Relaxed structures: HfMoO4

Films of HfMoO4 with (100) faces were cut to different thicknesses. Each has the bulk's composition, and bare surfaces. Indices refer to the conventional cell of the ordered crystal (Cmmm). On the tetragonal axes of the simpler crystal in which Mo and Hf aren't told apart, (100) is of the type {110}. The in-plane lattice was held at the bulk's, and all atoms relaxed.

HfMoO4 (Cmmm), spin-polarized, relaxed in r2SCAN:
{"group": "Cmmm", "cell": {"a": 6.7, "b": 6.714, "c": 3.21}, "sites": [["Hf", "2a", 0, 0, 0], ["Mo", "2c", 0, 0.5, 0.5], ["O", "4h", 0.1981, 0, 0.5], ["O", "4i", 0, 0.312, 0]]}

HfMoO4 (Cmmm), spin-polarized, relaxed in PBEsol:
{"group": "Cmmm", "cell": {"a": 6.681, "b": 6.689, "c": 3.196}, "sites": [["Hf", "2a", 0, 0, 0], ["Mo", "2c", 0, 0.5, 0.5], ["O", "4h", 0.1988, 0, 0.5], ["O", "4i", 0, 0.3128, 0]]}

The (100) surface of HfMoO4 (Cmmm), 6.7 Å film, spin-polarized, relaxed in r2SCAN:
12
Lattice="3.2098 0 0 0 6.7142 0 0 0 18.9967" pbc="T T F"
O 1.605 3.357 6.391
Hf 0 3.357 7.499
O 0 1.234 7.774
O 0 5.48 7.774
Mo 1.605 0 8.078
O 1.605 3.357 9.059
O 1.605 0 9.937
Mo 1.605 3.357 10.919
O 0 2.123 11.223
O 0 4.592 11.223
Hf 0 0 11.498
O 1.605 0 12.605

The (100) surface of HfMoO4 (Cmmm), 6.7 Å film, spin-polarized, relaxed in PBEsol (doubtful):
12
Lattice="3.1963 0 0 0 6.6885 0 0 0 18.9967" pbc="T T F"
O 1.598 3.344 6.341
Hf 0 3.344 7.436
O 0 1.207 7.652
O 0 5.482 7.652
Mo 1.598 0 8.123
O 1.598 3.344 9.062
O 1.598 0 9.934
Mo 1.598 3.344 10.874
O 0 2.137 11.345
O 0 4.551 11.345
Hf 0 0 11.561
O 1.598 0 12.656

The (100) surface of HfMoO4 (Cmmm), 10.0 Å film, spin-polarized, relaxed in r2SCAN:
18
Lattice="3.2098 0 0 0 6.7142 0 0 0 22.3371" pbc="T T F"
O 1.605 3.357 6.549
Hf 0 3.357 7.658
O 0 1.25 7.77
O 0 5.464 7.77
Mo 1.605 0 7.909
O 1.605 3.357 9.272
O 1.605 0 9.861
Hf 0 0 11.169
O 0 2.081 11.169
Mo 1.605 3.357 11.169
O 0 4.633 11.169
O 1.605 0 12.476
O 1.605 3.357 13.065
Mo 1.605 0 14.428
O 0 1.25 14.567
O 0 5.464 14.567
Hf 0 3.357 14.679
O 1.605 3.357 15.788

The (100) surface of HfMoO4 (Cmmm), 10.0 Å film, spin-polarized, relaxed in PBEsol:
18
Lattice="3.1963 0 0 0 6.6885 0 0 0 22.3371" pbc="T T F"
O 1.598 3.344 6.554
O 0 1.223 7.743
Hf 0 3.344 7.677
O 0 5.466 7.743
Mo 1.598 0 7.918
O 1.598 3.344 9.247
O 1.598 0 9.849
Hf 0 0 11.169
O 0 2.069 11.169
Mo 1.598 3.344 11.169
O 0 4.619 11.169
O 1.598 0 12.488
O 1.598 3.344 13.09
Mo 1.598 0 14.419
O 0 1.223 14.594
O 0 5.466 14.594
Hf 0 3.344 14.66
O 1.598 3.344 15.783

The (100) surface of HfMoO4 (Cmmm), 13.4 Å film, spin-polarized, relaxed in r2SCAN:
24
Lattice="3.2098 0 0 0 6.7142 0 0 0 25.6775" pbc="T T F"
O 1.605 3.357 6.423
Hf 0 3.357 7.538
O 0 1.237 7.764
O 0 5.477 7.764
Mo 1.605 0 7.994
O 1.605 3.357 9.1
O 1.605 0 9.913
Mo 1.605 3.357 10.987
O 0 2.091 11.135
O 0 4.623 11.135
Hf 0 0 11.314
O 1.605 0 12.563
O 1.605 3.357 13.114
Hf 0 3.357 14.364
O 0 1.266 14.542
O 0 5.448 14.542
Mo 1.605 0 14.691
O 1.605 3.357 15.765
O 1.605 0 16.578
Mo 1.605 3.357 17.683
O 0 2.12 17.913
O 0 4.594 17.913
Hf 0 0 18.139
O 1.605 0 19.255

The (100) surface of HfMoO4 (Cmmm), 13.4 Å film, spin-polarized, relaxed in PBEsol:
24
Lattice="3.1963 0 0 0 6.6885 0 0 0 25.6775" pbc="T T F"
O 1.598 3.344 6.427
Hf 0 3.344 7.552
O 0 1.221 7.766
O 0 5.468 7.766
Mo 1.598 0 8.012
O 1.598 3.344 9.095
O 1.598 0 9.912
Mo 1.598 3.344 10.989
O 0 2.085 11.137
O 0 4.603 11.137
Hf 0 0 11.328
O 1.598 0 12.572
O 1.598 3.344 13.106
Hf 0 3.344 14.35
O 0 1.259 14.541
O 0 5.43 14.541
Mo 1.598 0 14.689
O 1.598 3.344 15.765
O 1.598 0 16.582
Mo 1.598 3.344 17.666
O 0 2.124 17.912
O 0 4.565 17.912
Hf 0 0 18.126
O 1.598 0 19.251
